Relaxed structures: CoPt9Sn2

One point defect at a time was put into CoPt9Sn2: Co-on-Sn antisite; Pt-on-Sn antisite. The perfect cell has 24 atoms. Its lattice was held, and the atoms relaxed.

CoPt9Sn2 (P4/mmm), spin-polarized, not the ground state, relaxed in r2SCAN:
{"group": "P4/mmm", "cell": {"a": 3.975, "c": 11.949}, "sites": [["Co", "1a", 0, 0, 0], ["Pt", "1c", 0.5, 0.5, 0], ["Pt", "2e", 0, 0.5, 0.5], ["Pt", "2h", 0.5, 0.5, 0.33], ["Pt", "4i", 0, 0.5, 0.1568], ["Sn", "2g", 0, 0, 0.3266]]}

A neutral Co-on-Sn antisite in CoPt9Sn2 (P4/mmm), 24-atom cell, spin-polarized, not the ground state, relaxed in r2SCAN:
{"group": "I4mm", "cell": {"a": 5.621, "c": 23.898}, "sites": [["Co", "2a", 0, 0, 0.0016], ["Co", "2a", 0, 0, 0.1644], ["Co", "2a", 0, 0, 0.5009], ["Pt", "4b", 0, 0.5, 0.0013], ["Pt", "4b", 0, 0.5, 0.1645], ["Pt", "4b", 0, 0.5, 0.3344], ["Pt", "8c", 0.2465, 0.2465, 0.0805], ["Pt", "8c", 0.2471, 0.2471, 0.2475], ["Pt", "8c", 0.2494, 0.2494, 0.9219], ["Sn", "2a", 0, 0, 0.3355], ["Sn", "2a", 0, 0, 0.6636], ["Sn", "2a", 0, 0, 0.8339]]}

A neutral Co-on-Sn antisite in CoPt9Sn2 (P4/mmm), 24-atom cell, spin-polarized, not the ground state, relaxed in PBEsol:
{"group": "I4mm", "cell": {"a": 5.588, "c": 23.741}, "sites": [["Co", "2a", 0, 0, 0.0015], ["Co", "2a", 0, 0, 0.1631], ["Co", "2a", 0, 0, 0.5022], ["Pt", "4b", 0, 0.5, 0.0014], ["Pt", "4b", 0, 0.5, 0.1641], ["Pt", "4b", 0, 0.5, 0.3344], ["Pt", "8c", 0.2455, 0.2455, 0.0805], ["Pt", "8c", 0.2462, 0.2462, 0.247], ["Pt", "8c", 0.2494, 0.2494, 0.9225], ["Sn", "2a", 0, 0, 0.3361], ["Sn", "2a", 0, 0, 0.6634], ["Sn", "2a", 0, 0, 0.834]]}

A neutral Pt-on-Sn antisite in CoPt9Sn2 (P4/mmm), 24-atom cell, spin-polarized, not the ground state, relaxed in r2SCAN:
{"group": "I4mm", "cell": {"a": 5.621, "c": 23.898}, "sites": [["Co", "2a", 0, 0, 0.0006], ["Co", "2a", 0, 0, 0.5028], ["Pt", "2a", 0, 0, 0.1635], ["Pt", "4b", 0, 0.5, 0.1645], ["Pt", "4b", 0, 0.5, 0.3357], ["Pt", "4b", 0, 0.5, 0.4998], ["Pt", "8c", 0.2485, 0.2485, 0.2496], ["Pt", "8c", 0.2487, 0.2487, 0.0787], ["Pt", "8c", 0.2492, 0.2492, 0.9216], ["Sn", "2a", 0, 0, 0.3359], ["Sn", "2a", 0, 0, 0.6641], ["Sn", "2a", 0, 0, 0.8334]]}

A neutral Pt-on-Sn antisite in CoPt9Sn2 (P4/mmm), 24-atom cell, spin-polarized, not the ground state, relaxed in PBEsol:
{"group": "I4mm", "cell": {"a": 5.588, "c": 23.741}, "sites": [["Co", "2a", 0, 0, 0.0009], ["Co", "2a", 0, 0, 0.5028], ["Pt", "2a", 0, 0, 0.1624], ["Pt", "4b", 0, 0.5, 0.0002], ["Pt", "4b", 0, 0.5, 0.1642], ["Pt", "4b", 0, 0.5, 0.3358], ["Pt", "8c", 0.2482, 0.2482, 0.2492], ["Pt", "8c", 0.2492, 0.2492, 0.0785], ["Pt", "8c", 0.2492, 0.2492, 0.9222], ["Sn", "2a", 0, 0, 0.3362], ["Sn", "2a", 0, 0, 0.6641], ["Sn", "2a", 0, 0, 0.8338]]}
